Relaxed structures: InP3O9

In InP3O9, a fraction x of the In atoms was replaced by Ga. Every composition used one cell of 26 atoms with 2 of these sites, and the atoms and the lattice relaxed.

InP3O9 (Cc), relaxed in PBE (VASP):
{"group": "Cc", "cell": {"a": 13.813, "b": 6.693, "c": 9.849, "beta": 127.36}, "sites": [["In", "4a", 0.2519, 0.2368, 0.4996], ["O", "4a", 0.0791, 0.3181, 0.7084], ["O", "4a", 0.0926, 0.4209, 0.3993], ["O", "4a", 0.1183, 0.0473, 0.2918], ["O", "4a", 0.2132, 0.1219, 0.6657], ["O", "4a", 0.3006, 0.3371, 0.3413], ["O", "4a", 0.3552, 0.4848, 0.6656], ["O", "4a", 0.3865, 0.0021, 0.1099], ["O", "4a", 0.483, 0.4333, 0.9821], ["O", "4a", 0.4899, 0.238, 0.3691], ["P", "4a", 0.0072, 0.429, 0.7673], ["P", "4a", 0.1067, 0.1027, 0.6695], ["P", "4a", 0.397, 0.4147, 0.3291]]}

InP3O9 (Cc), relaxed in LDA (CP2K):
{"group": "Cc", "cell": {"a": 13.438, "b": 6.547, "c": 9.579, "beta": 127.96}, "sites": [["In", "4a", 0.2523, 0.2323, 0.4986], ["O", "4a", 0.089, 0.4108, 0.4053], ["O", "4a", 0.0908, 0.3259, 0.7222], ["O", "4a", 0.1103, 0.0504, 0.2864], ["O", "4a", 0.2189, 0.1132, 0.6723], ["O", "4a", 0.2955, 0.3381, 0.3327], ["O", "4a", 0.3542, 0.4894, 0.6546], ["O", "4a", 0.3837, 0.0148, 0.104], ["O", "4a", 0.4785, 0.4159, 0.9758], ["O", "4a", 0.4961, 0.2435, 0.3788], ["P", "4a", 0.009, 0.4292, 0.7723], ["P", "4a", 0.1077, 0.1054, 0.6709], ["P", "4a", 0.3954, 0.4186, 0.325]]}

InGaP6O18 (P1), relaxed in LDA (CP2K):
26
Lattice="7.3206 -0.0423 -0.018 4.5033 5.7538 0.0059 -5.1336 -2.4484 7.4876" pbc="T T T"
In 9.499 2.884 0.015
O 4.89 5.445 0.071
O 4.179 2.731 0.744
O 6.068 1.212 1.04
P 0.16 0.583 1.353
O 1.212 1.637 1.398
O 9.479 4.33 1.54
P 4.851 1.927 1.791
O 3.868 0.732 2.171
P 4.009 -0.817 2.484
O 0.033 -0.324 2.526
O 7.149 4.338 2.511
O 5.266 2.59 3.064
Ga 5.637 4.399 3.734
O 4.657 -0.733 3.936
O 1.913 0.33 4.317
O 2.204 2.707 4.653
O -0.425 -1.374 4.904
P -1.894 -1.556 5.042
O 6.681 3.683 5.188
P 1.81 1.344 5.391
O 0.264 1.457 5.742
P 6.53 2.526 6.116
O 5.197 1.871 6.183
O -2.503 -1.234 6.365
O 2.542 1.162 6.677

GaP3O9 (Cc), relaxed in LDA (CP2K):
{"group": "Cc", "cell": {"a": 12.863, "b": 6.355, "c": 9.237, "beta": 126.74}, "sites": [["Ga", "4a", 0.2497, 0.2639, 0.0016], ["O", "4a", 0.0194, 0.0657, 0.5124], ["O", "4a", 0.0226, 0.2779, 0.1404], ["O", "4a", 0.1099, 0.4683, 0.9075], ["O", "4a", 0.149, 0.0274, 0.8452], ["O", "4a", 0.2207, 0.1537, 0.1715], ["O", "4a", 0.2733, 0.3916, 0.8316], ["O", "4a", 0.3734, 0.4593, 0.1861], ["O", "4a", 0.4038, 0.1, 0.0864], ["O", "4a", 0.4072, 0.1656, 0.7831], ["P", "4a", 0.1136, 0.0831, 0.179], ["P", "4a", 0.3847, 0.397, 0.8219], ["P", "4a", 0.4916, 0.0491, 0.7345]]}
